Relaxed structures: Ni3Au2Cd3

Shear strain was applied to Ni3Au2Cd3 between [100] and [001]. The strain is the decrease of the right angle between them, in hundredths of a radian. Only the atoms relaxed in the strained cells.

Ni3Au2Cd3 (Pmmm), +1.12% shear strain between [100] and [001], relaxed in PBE:
{"group": "P2/m", "cell": {"a": 3.902, "b": 4.043, "c": 8.13, "beta": 90.64}, "sites": [["Au", "1a", 0, 0, 0], ["Au", "1c", 0, 0, 0.5], ["Cd", "1h", 0.5, 0.5, 0.5], ["Cd", "2n", 0.0004, 0.5, 0.2334], ["Ni", "1e", 0.5, 0.5, 0], ["Ni", "2m", 0.4984, 0, 0.7632]]}

Ni3Au2Cd3 (Pmmm), +2.25% shear strain between [100] and [001], relaxed in PBE:
{"group": "P2/m", "cell": {"a": 3.902, "b": 4.043, "c": 8.13, "beta": 91.29}, "sites": [["Au", "1a", 0, 0, 0], ["Au", "1c", 0, 0, 0.5], ["Cd", "1h", 0.5, 0.5, 0.5], ["Cd", "2n", 0.0008, 0.5, 0.2334], ["Ni", "1e", 0.5, 0.5, 0], ["Ni", "2m", 0.4967, 0, 0.7633]]}

Ni3Au2Cd3 (Pmmm), +3.38% shear strain between [100] and [001], relaxed in PBE:
{"group": "P2/m", "cell": {"a": 3.903, "b": 4.043, "c": 8.131, "beta": 91.94}, "sites": [["Au", "1a", 0, 0, 0], ["Au", "1c", 0, 0, 0.5], ["Cd", "1h", 0.5, 0.5, 0.5], ["Cd", "2n", 0.0012, 0.5, 0.2334], ["Ni", "1e", 0.5, 0.5, 0], ["Ni", "2m", 0.495, 0, 0.7634]]}
